Relaxed structures: HfZrTiTe6

Biaxial strain was applied to HfZrTiTe6 in the (0001) plane. Positive strain is tensile. The atoms and the rest of the lattice relaxed, so that the only stress is the imposed one.

HfZrTiTe6 (P3m1), -1.5% biaxial strain in the (0001) plane, relaxed in PBE+D3(BJ) (VASP):
{"group": "P3m1", "cell": {"a": 3.758, "c": 19.622}, "sites": [["Hf", "1a", 0, 0, 0.0032], ["Te", "1b", "1/3", "2/3", 0.2468], ["Te", "1b", "1/3", "2/3", 0.5674], ["Te", "1b", "1/3", "2/3", 0.9089], ["Te", "1c", "2/3", "1/3", 0.0975], ["Te", "1c", "2/3", "1/3", 0.4203], ["Te", "1c", "2/3", "1/3", 0.7592], ["Ti", "1a", 0, 0, 0.3335], ["Zr", "1a", 0, 0, 0.6633]]}

HfZrTiTe6 (P3m1), -0.75% biaxial strain in the (0001) plane, relaxed in PBE+D3(BJ) (VASP):
{"group": "P3m1", "cell": {"a": 3.787, "c": 19.535}, "sites": [["Hf", "1a", 0, 0, 0.0031], ["Te", "1b", "1/3", "2/3", 0.247], ["Te", "1b", "1/3", "2/3", 0.5678], ["Te", "1b", "1/3", "2/3", 0.9091], ["Te", "1c", "2/3", "1/3", 0.0971], ["Te", "1c", "2/3", "1/3", 0.4201], ["Te", "1c", "2/3", "1/3", 0.759], ["Ti", "1a", 0, 0, 0.3335], ["Zr", "1a", 0, 0, 0.6634]]}

HfZrTiTe6 (P3m1), +0.75% biaxial strain in the (0001) plane, relaxed in PBE+D3(BJ) (VASP):
{"group": "P3m1", "cell": {"a": 3.844, "c": 19.383}, "sites": [["Hf", "1a", 0, 0, 0.0029], ["Te", "1b", "1/3", "2/3", 0.2476], ["Te", "1b", "1/3", "2/3", 0.5685], ["Te", "1b", "1/3", "2/3", 0.9096], ["Te", "1c", "2/3", "1/3", 0.0963], ["Te", "1c", "2/3", "1/3", 0.4196], ["Te", "1c", "2/3", "1/3", 0.7585], ["Ti", "1a", 0, 0, 0.3335], ["Zr", "1a", 0, 0, 0.6635]]}

HfZrTiTe6 (P3m1), +1.5% biaxial strain in the (0001) plane, relaxed in PBE+D3(BJ) (VASP):
{"group": "P3m1", "cell": {"a": 3.873, "c": 19.307}, "sites": [["Hf", "1a", 0, 0, 0.003], ["Te", "1b", "1/3", "2/3", 0.2479], ["Te", "1b", "1/3", "2/3", 0.5688], ["Te", "1b", "1/3", "2/3", 0.91], ["Te", "1c", "2/3", "1/3", 0.0961], ["Te", "1c", "2/3", "1/3", 0.4193], ["Te", "1c", "2/3", "1/3", 0.7581], ["Ti", "1a", 0, 0, 0.3336], ["Zr", "1a", 0, 0, 0.6634]]}

HfZrTiTe6 (P3m1), +1.5% biaxial strain in the (0001) plane, other dimensions held, relaxed in PBE+D3(BJ) (VASP):
{"group": "P3m1", "cell": {"a": 3.873, "c": 19.455}, "sites": [["Hf", "1a", 0, 0, 0.0029], ["Te", "1b", "1/3", "2/3", 0.2484], ["Te", "1b", "1/3", "2/3", 0.5693], ["Te", "1b", "1/3", "2/3", 0.9104], ["Te", "1c", "2/3", "1/3", 0.0955], ["Te", "1c", "2/3", "1/3", 0.4189], ["Te", "1c", "2/3", "1/3", 0.7575], ["Ti", "1a", 0, 0, 0.3336], ["Zr", "1a", 0, 0, 0.6635]]}
